Hexagonal YMoB4 from first principles

This crystal was built from YVB4 (P6/mmm) by replacing V by Mo.

r2SCAN: meta-GGA DFT (our DFT code), gave the structure
PBEsol: plane-wave DFT (our DFT code), relaxed for itself

Computing times, on virtual CPUs of a shared Intel Xeon server
Method | k-points | One run
r2SCAN (our DFT code) | 15×15×6 | 35 s on 1 CPU
PBEsol (our DFT code) | 15×15×6 | 38 s on 1 CPU
SCAN (VASP) | 15×15×6 | not given
MS1 (VASP) | 15×15×6 | not given
HSE06 (our DFT code) | 12×12×5 | 33 s on 4 CPUs
RPA@r2SCAN (VASP) | n/a | not given
PBEsol+DMFT (w2dynamics) | 24×24×10 | not given
One run is the wall time to compute the 6-atom cell from scratch, at fixed geometry with those k-points, plus any analysis of its bands, orbitals and charges, which differs between methods. The RPA's time for a cell covers about twenty starts of its program, on the primitive cell and several k-meshes, which count as one run. DMFT's k-points and times are for primitive cells, which can have fewer atoms, and one run covers its bands and all the iterations of its loop.

The plasma energy is the unscreened one, from the bands' slopes on the Fermi surface, which was sampled on a fine grid of its own, and not on the k-mesh. It is not the plasmon's energy, which is shifted by transitions between bands. Among metals that have been measured, Drude fits to optical data mostly come within 10% of such values for simple and noble metals. They are up to about 40% lower for transition metals and their compounds, and lower still for strongly correlated ones. The mean over directions is a root mean square. The product ρλ of resistivity and mean free path follows from the Fermi surface alone, which was sampled on a fine grid of its own, and not on the k-mesh. It assumes one mean free path λ for all electrons, and gives neither ρ nor λ by itself. The smaller it is, the less resistivity a thin film's or wire's surfaces add. As a guide to real films it is rough: among metals that have been measured, fits to resistivity against thickness match it for some, and are larger for most, at times tenfold. The mean over directions is a harmonic one, and can be far from the value in any one direction: here the values in the basal plane and along c differ by a factor of up to 1.6.

{"space_group": "P6/mmm (No. 191)", "abc_angstrom": [3.126, 3.126, 7.143], "angles": [90, 90, 120], "sites": [["B", "4h", 0.3333, 0.6667, 0.275], ["Mo", "1b", 0, 0, 0.5], ["Y", "1a", 0, 0, 0]]}

At 0 K, PBEsol finds an imaginary vibration in a supercell of 864 atoms, which may only come from too few k-points. The RPA's numerical error is about 5 meV per atom in a crystal with a clear gap and 15 in one without, or at times three times that, so it doesn't resolve smaller differences. In RPA@r2SCAN (VASP), at the r2SCAN geometry, this crystal's formation energy from the elements is −0.546 eV/atom.

Method | Formation energy (eV/atom) | Volume per atom (Å³) | Drude plasma energy (mean over directions), in eV | Resistivity times mean free path, ρλ (mean over directions), in 10⁻¹⁶ Ω m²
r2SCAN | −0.553 | 10.08 | 5.61 | 10.8
PBEsol | −0.589 | 9.88 | 5.64 | 10.4

It has no band gap in r2SCAN, and the states at the Fermi level are mainly Mo d and B p. It has none in HSE06 either. Dynamical mean-field theory (PBEsol+DMFT in w2dynamics; U = 3.2 eV and J = 0.53 eV on Mo d) describes the paramagnet at 600 K. Such results depend on U and J. The paramagnet is a Fermi liquid. It has a mass enhancement of 1.1 and no large unscreened d moment.

A sample of this composition has been made, with a cell that fits Pbam (Chaban et al., 2000).